Ta2Si3P (Cm)

This crystal was modelled from Ta2As3P (Cm; itself made from TaAs2 by substitution) by replacing As by Si.

How was it computed?
PBEsol: plane-wave DFT, gave the structure

Computing times, on virtual CPUs of a shared Intel Xeon (Granite Rapids) server
Method | k-points | One run
PBEsol | 13×13×6 | 4.8 min on 1 CPU
r2SCAN | 13×13×6 | 3.5 min on 1 CPU
One run is the wall time to compute the 6-atom cell from scratch, at fixed geometry with those k-points, plus any analysis of its bands, orbitals and charges, which differs between methods.

The cell's proportions changed by 26% as it relaxed. The density of states is a broadened average over interpolated bands, and can be 20% or more from the value at the Fermi level itself. The formation energy's elemental references include orthorhombic P.

What does the calculation predict?
Method | Formation energy (eV/atom) | Volume per atom (Å³) | Density of states at E_F (states/eV per atom)
PBEsol | −0.251 | 15.84 | 0.35

It has no band gap in PBEsol, and the states at the Fermi level are mainly Ta d. The machine-learned potential PET-MAD-S 1.6 has no result, as it relaxes the crystal to another structure.

Where are the atoms?
data_Ta2Si3P
_symmetry_space_group_name_H-M 'Cm'
_symmetry_Int_Tables_number 8
_cell_length_a 8.564
_cell_length_b 3.131
_cell_length_c 7.424
_cell_angle_alpha 90
_cell_angle_beta 107.28
_cell_angle_gamma 90
loop_
_atom_site_label
_atom_site_fract_x
_atom_site_fract_y
_atom_site_fract_z
P1 0.6255 0 0.9279
Si1 0.8526 0 0.4216
Si2 0.1599 0 0.5648
Si3 0.3674 0 0.0844
Ta1 0.1172 0 0.1996
Ta2 0.8773 0 0.8017